Relaxed structures: TiTaNb2C2

In TiTaNb2C2, one Ta atom in 4 was replaced by V or Hf. All runs used one cell of 24 atoms, in which the atoms and the lattice relaxed.

TiTaNb2C2 (P3m1), relaxed in PBEsol (Quantum ESPRESSO):
{"group": "P3m1", "cell": {"a": 3.082, "c": 9.817}, "sites": [["C", "1b", "1/3", "2/3", 0.0034], ["C", "1b", "1/3", "2/3", 0.4998], ["Nb", "1a", 0, 0, 0.3716], ["Nb", "1a", 0, 0, 0.8765], ["Ta", "1c", "2/3", "1/3", 0.6261], ["Ti", "1c", "2/3", "1/3", 0.1227]]}

V substituting for Ta in TiTaNb2C2 (P3m1), 1 in 4, relaxed in PBEsol (Quantum ESPRESSO):
{"group": "P3m1", "cell": {"a": 6.134, "c": 9.78}, "sites": [["C", "1b", "1/3", "2/3", 0.0011], ["C", "1b", "1/3", "2/3", 0.5009], ["C", "3d", 0.3273, 0.1636, 0.5032], ["C", "3d", 0.3332, 0.1666, 0.0034], ["Nb", "1c", "2/3", "1/3", 0.3734], ["Nb", "1c", "2/3", "1/3", 0.8775], ["Nb", "3d", 0.1655, 0.331, 0.8738], ["Nb", "3d", 0.1665, 0.333, 0.3727], ["Ta", "3d", 0.5008, 0.0016, 0.6277], ["Ti", "1a", 0, 0, 0.1229], ["Ti", "3d", 0.0013, 0.5007, 0.1227], ["V", "1a", 0, 0, 0.6141]]}

Hf substituting for Ta in TiTaNb2C2 (P3m1), 1 in 4, relaxed in PBEsol (Quantum ESPRESSO):
{"group": "P3m1", "cell": {"a": 6.181, "c": 9.85}, "sites": [["C", "1b", "1/3", "2/3", 0.0058], ["C", "1b", "1/3", "2/3", 0.4989], ["C", "3d", 0.3337, 0.1668, 0.0037], ["C", "3d", 0.3377, 0.1689, 0.4978], ["Hf", "1a", 0, 0, 0.6321], ["Nb", "1c", "2/3", "1/3", 0.3689], ["Nb", "1c", "2/3", "1/3", 0.8742], ["Nb", "3d", 0.1663, 0.3325, 0.3717], ["Nb", "3d", 0.1682, 0.3363, 0.8794], ["Ta", "3d", 0.0006, 0.5003, 0.6241], ["Ti", "1a", 0, 0, 0.1223], ["Ti", "3d", 0.5012, 0.0024, 0.1225]]}
